Relaxed structures: Ba2SrIn

The amount of Sn in Ba2SrIn was varied, by putting it in place of one In atom in cells of 40 and 16 atoms. In each cell the atoms and the lattice relaxed.

Sn substituting for In in Ba2SrIn (P4/mmm), 10% Sn, relaxed in r2SCAN (doubtful: the k-mesh, or the interpolation on it, may be too coarse):
{"group": "I4/m", "cell": {"a": 13.746, "c": 21.287}, "sites": [["Ba", "8g", 0, 0.5, 0.0931], ["Ba", "16i", 0.0992, 0.8015, 0.0902], ["Ba", "16i", 0.1012, 0.8015, 0.408], ["In", "2b", 0, 0, 0.5], ["In", "8h", 0.0963, 0.3006, 0.5], ["In", "8h", 0.1019, 0.3057, 0], ["Sn", "2a", 0, 0, 0], ["Sr", "4e", 0, 0, 0.2504], ["Sr", "16i", 0.1, 0.2995, 0.2499]]}

Sn substituting for In in Ba2SrIn (P4/mmm), 10% Sn, relaxed in PBEsol (doubtful: the k-mesh, or the interpolation on it, may be too coarse):
{"group": "I4/m", "cell": {"a": 13.42, "c": 20.489}, "sites": [["Ba", "8g", 0, 0.5, 0.0949], ["Ba", "16i", 0.0992, 0.8013, 0.0928], ["Ba", "16i", 0.1005, 0.801, 0.4057], ["In", "2b", 0, 0, 0.5], ["In", "8h", 0.0976, 0.3003, 0.5], ["In", "8h", 0.1017, 0.3041, 0], ["Sn", "2a", 0, 0, 0], ["Sr", "4e", 0, 0, 0.2501], ["Sr", "16i", 0.0999, 0.2996, 0.2499]]}

Sn substituting for In in Ba2SrIn (P4/mmm), 10% Sn, relaxed in HSE06 (doubtful: the k-mesh, or the interpolation on it, may be too coarse):
{"group": "I4/m", "cell": {"a": 13.788, "c": 21.196}, "sites": [["Ba", "8g", 0, 0.5, 0.0938], ["Ba", "16i", 0.0991, 0.8018, 0.0909], ["Ba", "16i", 0.1013, 0.8015, 0.4073], ["In", "2b", 0, 0, 0.5], ["In", "8h", 0.0961, 0.3006, 0.5], ["In", "8h", 0.1019, 0.3059, 0], ["Sn", "2a", 0, 0, 0], ["Sr", "4e", 0, 0, 0.2507], ["Sr", "16i", 0.1, 0.2996, 0.2499]]}

Sn substituting for In in Ba2SrIn (P4/mmm), 25% Sn, relaxed in r2SCAN (doubtful: the k-mesh, or the interpolation on it, may be too coarse):
{"group": "I4/mmm", "cell": {"a": 8.658, "c": 21.464}, "sites": [["Ba", "16m", 0.2469, 0.2469, 0.4083], ["In", "2a", 0, 0, 0], ["In", "4c", 0, 0.5, 0], ["Sn", "2b", 0, 0, 0.5], ["Sr", "4d", 0, 0.5, 0.25], ["Sr", "4e", 0, 0, 0.2474]]}

Sn substituting for In in Ba2SrIn (P4/mmm), 25% Sn, relaxed in PBEsol (doubtful: the k-mesh, or the interpolation on it, may be too coarse):
{"group": "I4/mmm", "cell": {"a": 8.48, "c": 20.543}, "sites": [["Ba", "16m", 0.247, 0.247, 0.4062], ["In", "2a", 0, 0, 0], ["In", "4c", 0, 0.5, 0], ["Sn", "2b", 0, 0, 0.5], ["Sr", "4d", 0, 0.5, 0.25], ["Sr", "4e", 0, 0, 0.2481]]}

Sn substituting for In in Ba2SrIn (P4/mmm), 25% Sn, relaxed in HSE06 (doubtful: the k-mesh, or the interpolation on it, may be too coarse):
{"group": "I4/mmm", "cell": {"a": 8.675, "c": 21.386}, "sites": [["Ba", "16m", 0.2466, 0.2466, 0.4075], ["In", "2a", 0, 0, 0], ["In", "4c", 0, 0.5, 0], ["Sn", "2b", 0, 0, 0.5], ["Sr", "4d", 0, 0.5, 0.25], ["Sr", "4e", 0, 0, 0.2471]]}
